Magnetic moments of Sr2FeSb2O8 (C2/m)

The starting structure is that of Ba2CuP2O8 (C2/m), with Cu replaced by Fe, P replaced by Sb, and Ba replaced by Sr.

VASP relaxed the atoms and the lattice in PBE+U, with PBE PAW potentials (O, Fe_pv, Sr_sv, Sb), a 520 eV cutoff, Gaussian smearing of 0.05 eV, U = 5.3 eV on Fe d and 4×3×3 k-points along the computed cell's own vectors. r2SCAN was run once at that geometry, with no U, from the same starting spins. The spins are collinear and spin–orbit coupling is left out, so no moment has an orbital part. An atom's moment is the part within a sphere round it, so the atoms' moments needn't add up to the cell's. In a test, such moments on V to Ni lay typically 0.2 to 0.4 μB from measured ordered moments. In a test, a search of spin orders like the one below ended with antiparallel spins for three in four known antiferromagnets, and with parallel ones for seven in eight ferromagnets.

Computing times, on virtual CPUs of a shared Intel Xeon server
Method | k-points | Work | Runs | Total CPU time
PBE+U (VASP) | 4×3×3 | 1 cell of 26 atoms, relaxed | 9 | 9.3 h
r2SCAN (VASP) | 4×3×3 | 1 cell of 26 atoms, fixed geometry | 1 | 1.8 h
A total includes any relaxation, mostly from another method's geometry, and further runs for band edges, spin states, other properties or references, whose cells and meshes can differ.

A machine-learned potential finds that the relaxed structure, once disturbed, distorts and gains about 185 meV per atom or more. The PBE+U formation energy is against the pure elements, each relaxed by the same method but with no U on Fe. It includes the fitted corrections of Wang et al. (2021) that the Materials Project uses: −0.687 eV for each O and −2.256 eV for each Fe. In a test on known compounds, such values lay typically 0.05 eV per atom from measured enthalpies, and over 0.18 in one case of ten. It doesn't show whether the crystal is stable against other compounds.

Property | Method and value
Net spin moment of the 26-atom cell | PBE+U gives 0.00 μB, r2SCAN gives 0.00 μB
Formation energy | PBE+U gives −2.195 eV/atom
Volume | PBE+U gives 18.02 Å³ per atom

In PBE+U the state given has antiparallel spins that cancel, and a gap at the computed k-points. Its spins started with sizes of 5 μB on Fe. The cell was doubled to hold this order. The crystal was first relaxed from a start with parallel spins, and two other patterns of signs were then tried at that geometry. The lower lay 3 meV per atom of Fe below the first state, so it was relaxed in its turn and is the one given. The first had parallel spins, with a net moment of 8.00 μB for this cell. So small a difference leaves the true order open. The relaxation kept the symmetry of the atoms and their starting spins. Any distortions of under 0.02 Å were then averaged out.

The crystal is monoclinic (C2/m). Its 26-atom cell in POSCAR format:
Sr2FeSb2O8
1.0
-6.2349 2.8194 0.5081
-3.7783 -2.8194 -6.3536
-2.4566 -5.6388 6.8616
O Fe Sr Sb
16 2 4 4
Direct
0.2076 0.5287 0.0796
0.5523 0.7115 0.1605
0.7924 0.4713 0.9204
0.4477 0.2885 0.8395
0.0279 0.6107 0.7086
0.35 0.5349 0.4075
0.65 0.4651 0.5925
0.9721 0.3893 0.2914
0.7076 0.0287 0.5796
0.0523 0.2115 0.6605
0.2924 0.9713 0.4204
0.9477 0.7885 0.3395
0.5279 0.1107 0.2086
0.85 0.0349 0.9075
0.15 0.9651 0.0925
0.4721 0.8893 0.7914
0.5 0.5 0
0 0 0.5
0.1093 0.2026 0.9534
0.8907 0.7974 0.0466
0.6093 0.7026 0.4534
0.3907 0.2974 0.5466
0.8675 0.4478 0.7098
0.1325 0.5522 0.2902
0.3675 0.9478 0.2098
0.6325 0.0522 0.7902

Spin moments in μB, in the same order of atoms:
PBE+U: 0.02 0.02 0.02 0.02 0.00 0.00 0.00 0.00 −0.02 −0.02 −0.02 −0.02 0.00 0.00 0.00 0.00 3.74 −3.74 0.00 0.00 0.00 0.00 0.00 0.00 0.00 0.00
r2SCAN: 0.05 0.05 0.05 0.05 0.00 0.00 0.00 0.00 −0.05 −0.05 −0.05 −0.05 0.00 0.00 0.00 0.00 3.67 −3.67 0.00 0.00 0.00 0.00 0.00 0.00 0.00 0.00